Relaxed structures: K3H2GeNO3

One point defect at a time was put into K3H2GeNO3: H vacancy (site 2 of 2); N vacancy. The perfect cell has 40 atoms. Its lattice was held, and the atoms relaxed.

K3H2GeNO3 (P-1), relaxed in HSE06:
{"group": "P-1", "cell": {"a": 6.408, "b": 6.728, "c": 7.222, "alpha": 95.75, "beta": 102.12, "gamma": 91.86}, "sites": [["Ge", "2i", 0.2882, 0.7033, 0.3052], ["H", "2i", 0.4002, 0.8871, 0.6262], ["H", "2i", 0.489, 0.6629, 0.6299], ["K", "2i", 0.1553, 0.1973, 0.4852], ["K", "2i", 0.2186, 0.5224, 0.869], ["K", "2i", 0.2624, 0.0924, 0.03], ["N", "2i", 0.3585, 0.7406, 0.577], ["O", "2i", 0.0695, 0.8509, 0.243], ["O", "2i", 0.2191, 0.4481, 0.2401], ["O", "2i", 0.4999, 0.2201, 0.7957]]}

K3H2GeNO3 (P-1), relaxed in PBEsol:
{"group": "P-1", "cell": {"a": 6.339, "b": 6.624, "c": 7.142, "alpha": 96.87, "beta": 102.27, "gamma": 91.88}, "sites": [["Ge", "2i", 0.2952, 0.7057, 0.3119], ["H", "2i", 0.4044, 0.9026, 0.6381], ["H", "2i", 0.4951, 0.6695, 0.6411], ["K", "2i", 0.1496, 0.1968, 0.4811], ["K", "2i", 0.2154, 0.5215, 0.8706], ["K", "2i", 0.2628, 0.0871, 0.027], ["N", "2i", 0.3601, 0.7498, 0.5879], ["O", "2i", 0.0673, 0.8464, 0.239], ["O", "2i", 0.2315, 0.4422, 0.2421], ["O", "2i", 0.4898, 0.212, 0.7889]]}

K3H2GeNO3 (P-1), relaxed in r2SCAN:
{"group": "P-1", "cell": {"a": 6.361, "b": 6.661, "c": 7.182, "alpha": 96.87, "beta": 102.05, "gamma": 91.77}, "sites": [["Ge", "2i", 0.2905, 0.704, 0.3076], ["H", "2i", 0.4019, 0.8978, 0.6317], ["H", "2i", 0.4869, 0.6689, 0.6344], ["K", "2i", 0.1521, 0.1971, 0.4831], ["K", "2i", 0.2174, 0.5217, 0.8701], ["K", "2i", 0.264, 0.089, 0.0286], ["N", "2i", 0.3562, 0.7487, 0.582], ["O", "2i", 0.0677, 0.8478, 0.2387], ["O", "2i", 0.224, 0.4442, 0.2417], ["O", "2i", 0.495, 0.219, 0.7924]]}

A neutral H vacancy (site 2 of 2) in K3H2GeNO3 (P-1), 40-atom cell, spin-polarized, relaxed in HSE06:
39
Lattice="-4.9345 0.8144 -6.9845 6.2046 6.7104 -0.0097 1.6773 -5.9242 -7.0549" pbc="T T T"
O -2.312 -2.291 -12.33
O 3.047 0.383 -12.346
H -0.596 -3.097 -11.411
N 0.189 -3.655 -11.06
K 3.197 2.499 -10.639
K 1.214 -0.208 -10.414
N -2.16 -0.468 -9.997
H 4.618 0.314 -9.678
H -1.717 0.404 -9.673
Ge 0.027 3.031 -9.158
Ge 0.237 -3.666 -9.15
O 1.357 1.971 -8.745
O 0.602 -2.037 -8.638
O 4.943 2.453 -8.456
O -1.464 2.438 -8.441
K 3.202 -2.328 -7.965
K 3.027 4.447 -7.977
K -0.163 0.161 -7.278
K 6.262 0.188 -7.266
K -3.317 1.392 -6.794
K 3.08 1.414 -6.835
K -0.025 -2.829 -6.092
K -0.188 3.896 -6.097
O 4.417 -0.85 -5.587
O -2.002 -0.832 -5.594
O 1.565 -0.396 -5.331
O 2.44 3.606 -5.348
Ge 2.914 -1.44 -4.918
Ge 2.721 5.27 -4.885
H 4.753 1.238 -4.426
H -1.643 1.328 -4.367
H 4.128 2.745 -4.442
N 4.908 2.186 -4.079
K 1.7 1.743 -3.612
K -0.297 -0.93 -3.417
N 2.776 5.295 -2.975
H 3.548 4.726 -2.612
O -0.126 1.164 -1.708
O 5.255 3.878 -1.706

A neutral H vacancy (site 2 of 2) in K3H2GeNO3 (P-1), 40-atom cell, spin-polarized, relaxed in PBEsol:
39
Lattice="-4.8712 0.8737 -6.8881 6.1363 6.6062 -0.0865 1.6693 -5.7611 -6.898" pbc="T T T"
O 3.027 0.486 -12.198
O -2.19 -2.178 -12.142
H -0.594 -2.983 -11.309
N 0.205 -3.555 -10.947
K 3.148 2.592 -10.541
K 1.232 -0.072 -10.246
N -2.144 -0.343 -9.795
H 4.59 0.508 -9.464
H -1.732 0.564 -9.463
Ge 0.008 3.076 -9.097
Ge 0.21 -3.527 -9.037
O 1.366 2.066 -8.608
O 0.532 -1.872 -8.523
O -1.485 2.448 -8.38
O 4.85 2.454 -8.412
K 2.993 4.461 -7.901
K 3.163 -2.216 -7.825
K -0.171 0.269 -7.166
K 6.199 0.291 -7.148
K 3.069 1.428 -6.773
K -3.263 1.41 -6.727
K -0.147 3.904 -6.055
K 0.009 -2.718 -5.987
O -1.918 -0.714 -5.456
O 4.428 -0.74 -5.479
O 1.555 -0.371 -5.268
O 2.497 3.57 -5.291
Ge 2.939 -1.377 -4.778
Ge 2.733 5.254 -4.82
H 4.694 1.181 -4.456
H 4.07 2.725 -4.481
H -1.633 1.242 -4.397
N 4.867 2.15 -4.118
K 1.669 1.746 -3.602
K -0.253 -0.879 -3.323
N 2.747 5.303 -2.909
H 3.541 4.723 -2.544
O -0.108 1.203 -1.663
O 5.124 3.884 -1.735

A neutral H vacancy (site 2 of 2) in K3H2GeNO3 (P-1), 40-atom cell, spin-polarized, relaxed in r2SCAN:
39
Lattice="-4.9002 0.8726 -6.9416 6.1634 6.6493 -0.074 1.6574 -5.7944 -6.9414" pbc="T T T"
O 3.015 0.495 -12.279
O -2.279 -2.178 -12.222
H -0.577 -2.998 -11.335
N 0.199 -3.571 -10.979
K 3.156 2.601 -10.594
K 1.211 -0.08 -10.323
N -2.16 -0.346 -9.89
H -1.714 0.528 -9.563
H 4.573 0.477 -9.561
Ge 0.212 -3.54 -9.067
Ge 0.019 3.097 -9.129
O 1.356 2.064 -8.663
O 0.535 -1.892 -8.579
O -1.475 2.503 -8.413
O 4.881 2.498 -8.438
K 3.153 -2.229 -7.875
K 2.997 4.478 -7.949
K -0.179 0.266 -7.206
K 6.203 0.286 -7.2
K -3.282 1.426 -6.765
K 3.072 1.442 -6.801
K -0.182 3.928 -6.095
K -0.027 -2.731 -6.026
O -1.964 -0.76 -5.516
O 4.406 -0.786 -5.526
O 1.551 -0.358 -5.299
O 2.451 3.604 -5.332
Ge 2.711 5.276 -4.879
Ge 2.908 -1.384 -4.843
H 4.12 2.737 -4.459
H 4.713 1.214 -4.435
H -1.642 1.278 -4.388
N 4.895 2.164 -4.098
K 1.683 1.765 -3.611
K -0.283 -0.877 -3.363
N 2.731 5.325 -2.966
H 3.502 4.746 -2.604
O -0.111 1.206 -1.674
O 5.199 3.896 -1.74

A neutral N vacancy in K3H2GeNO3 (P-1), 40-atom cell, spin-polarized, relaxed in HSE06:
39
Lattice="-4.9345 0.8144 -6.9845 6.2046 6.7104 -0.0097 1.6773 -5.9242 -7.0549" pbc="T T T"
O 2.972 0.428 -12.227
H -0.7 -3.298 -11.579
N 0.046 -3.916 -11.242
K 3.121 2.647 -10.652
H -1.846 -0.633 -10.462
K 0.996 0.092 -10.433
H 4.569 0.451 -9.568
Ge 0.195 -3.883 -9.374
Ge 0.046 3.215 -9.066
O 0.6 -2.139 -9.007
H -0.262 -1.657 -8.836
O 1.352 2.116 -8.682
O 0.423 4.852 -8.593
O 4.968 2.418 -8.492
O -1.453 2.702 -8.329
K 3.201 -2.275 -8.063
K 2.938 4.42 -7.755
K 6.29 0.205 -7.251
K -0.277 0.651 -6.908
K 3.083 1.345 -6.886
K -3.385 1.38 -6.863
K -0.056 -2.699 -6.222
K -0.242 3.992 -5.958
O 4.385 -0.847 -5.789
O 2.59 -3.144 -5.538
O 1.551 -0.454 -5.463
O -2.067 -0.757 -5.415
O 2.403 3.654 -5.169
Ge 2.919 -1.484 -5.051
Ge 2.651 5.334 -4.725
H -1.846 1.058 -4.522
H 4.803 1.481 -4.382
H 4.129 2.953 -4.36
N 4.932 2.416 -4.001
K 1.952 1.534 -3.562
K -0.218 -1.017 -3.477
N 2.727 5.417 -2.827
H 3.526 4.877 -2.485
O -0.094 1.123 -1.867

A neutral N vacancy in K3H2GeNO3 (P-1), 40-atom cell, spin-polarized, relaxed in PBEsol:
39
Lattice="-4.8712 0.8737 -6.8881 6.1363 6.6062 -0.0865 1.6693 -5.7611 -6.898" pbc="T T T"
O -2.202 -2.187 -12.247
O 2.993 0.532 -12.123
H -0.689 -3.096 -11.427
N 0.093 -3.706 -11.077
K 3.094 2.702 -10.544
K 1.115 0.163 -10.291
H -1.781 -0.432 -10.173
N 4.386 -0.381 -9.712
H 4.553 0.595 -9.391
Ge 0.165 -3.673 -9.197
Ge 0.014 3.212 -9.028
O 0.466 -1.893 -8.76
H -0.462 -1.47 -8.73
O 1.351 2.155 -8.566
O 4.853 2.448 -8.423
O -1.477 2.687 -8.249
K 3.145 -2.148 -7.89
K 2.851 4.406 -7.71
K 6.235 0.321 -7.146
K -0.232 0.638 -6.893
K -3.303 1.419 -6.772
K 3.066 1.397 -6.785
K -0.012 -2.64 -6.066
K -0.222 3.978 -5.967
O 4.415 -0.715 -5.644
O -1.953 -0.684 -5.351
O 1.545 -0.401 -5.379
O 2.452 3.599 -5.167
Ge 2.948 -1.372 -4.889
Ge 2.688 5.295 -4.716
H -1.773 1.076 -4.51
H 4.695 1.332 -4.422
H 4.054 2.858 -4.427
N 4.86 2.289 -4.06
K 1.874 1.594 -3.549
K -0.194 -0.908 -3.383
H 3.531 4.823 -2.464
O -0.083 1.231 -1.773
O 5.227 4.008 -1.696

A neutral N vacancy in K3H2GeNO3 (P-1), 40-atom cell, spin-polarized, relaxed in r2SCAN:
39
Lattice="-4.9002 0.8726 -6.9416 6.1634 6.6493 -0.074 1.6574 -5.7944 -6.9414" pbc="T T T"
O 2.971 0.543 -12.18
H -0.679 -3.154 -11.476
N 0.071 -3.772 -11.13
K 3.095 2.732 -10.598
H -1.858 -0.437 -10.325
K 1.045 0.179 -10.349
N 4.348 -0.372 -9.783
H 4.531 0.588 -9.475
Ge 0.171 -3.718 -9.254
Ge 0.03 3.254 -9.05
O 0.526 -1.961 -8.877
H -0.372 -1.495 -8.75
O 1.343 2.178 -8.611
O 4.893 2.495 -8.456
O -1.47 2.744 -8.305
K 3.128 -2.169 -7.963
K 2.9 4.432 -7.74
K 6.237 0.319 -7.185
K -0.269 0.697 -6.885
K -3.331 1.411 -6.828
K 3.068 1.41 -6.827
K -0.047 -2.629 -6.146
K -0.245 4.015 -5.984
O 4.384 -0.748 -5.7
O 1.534 -0.409 -5.459
O 2.622 -3.071 -5.427
O -2.009 -0.745 -5.376
O 2.387 3.632 -5.17
Ge 2.915 -1.394 -4.965
Ge 2.653 5.317 -4.744
H -1.81 1.066 -4.511
H 4.739 1.414 -4.402
H 4.119 2.913 -4.39
N 4.909 2.352 -4.033
K 1.908 1.569 -3.567
K -0.195 -0.954 -3.428
H 3.482 4.869 -2.491
O -0.088 1.19 -1.811
O 5.295 4.032 -1.666
